Relaxed structures: TiCrC2

In TiCrC2, every Cr atom was replaced by V or Nb. Each began in the structure of TiCrC2, and the atoms and the lattice relaxed within its symmetry.

TiCrC2 (R-3m), relaxed in r2SCAN (VASP):
{"group": "R-3m", "cell": {"a": 2.954, "c": 14.552}, "sites": [["C", "6c", 0, 0, 0.2541], ["Cr", "3a", 0, 0, 0], ["Ti", "3b", 0, 0, 0.5]]}

TiVC2 (R-3m), relaxed in r2SCAN (VASP):
{"group": "R-3m", "cell": {"a": 2.992, "c": 14.7}, "sites": [["C", "6c", 0, 0, 0.2531], ["Ti", "3b", 0, 0, 0.5], ["V", "3a", 0, 0, 0]]}

TiNbC2 (R-3m), relaxed in r2SCAN (VASP):
{"group": "R-3m", "cell": {"a": 3.121, "c": 15.249}, "sites": [["C", "6c", 0, 0, 0.2482], ["Nb", "3a", 0, 0, 0], ["Ti", "3b", 0, 0, 0.5]]}

TiNbC2 (R-3m), held on the lattice of TiCrC2, relaxed in r2SCAN (VASP):
{"group": "R-3m", "cell": {"a": 2.954, "c": 14.548}, "sites": [["C", "6c", 0, 0, 0.2468], ["Nb", "3a", 0, 0, 0], ["Ti", "3b", 0, 0, 0.5]]}

TiNbC2 (R-3m), held on the lattice of TiCrC2, relaxed in PBEsol (VASP):
{"group": "R-3m", "cell": {"a": 2.93, "c": 14.427}, "sites": [["C", "6c", 0, 0, 0.2465], ["Nb", "3a", 0, 0, 0], ["Ti", "3b", 0, 0, 0.5]]}
